Relaxed structures: LiTiO2

The amount of Bi in LiTiO2 was varied, by putting it in place of one Ti atom in cells of 28 and 16 atoms. In each cell the atoms and the lattice relaxed.

Bi substituting for Ti in LiTiO2 (R-3m), 14.3% Bi, relaxed in PBEsol (VASP):
{"group": "R-3", "cell": {"a": 7.895, "c": 14.829}, "sites": [["Bi", "3a", 0, 0, 0], ["Li", "3b", 0, 0, 0.5], ["Li", "18f", 0.0572, 0.2493, 0.1687], ["O", "6c", 0, 0, 0.2427], ["O", "18f", 0.044, 0.2421, 0.4106], ["O", "18f", 0.0488, 0.2703, 0.9222], ["Ti", "18f", 0.0424, 0.2163, 0.6674]]}

Bi substituting for Ti in LiTiO2 (R-3m), 25% Bi, relaxed in PBEsol (VASP):
{"group": "R32", "cell": {"a": 6.132, "c": 14.862}, "sites": [["Bi", "3a", 0, 0, 0], ["Li", "3b", 0, 0, 0.5], ["Li", "9e", 0, 0.5283, 0.5], ["O", "6c", 0, 0, 0.2553], ["O", "18f", 0.0329, 0.5205, 0.2531], ["Ti", "9d", 0, 0.4982, 0]]}
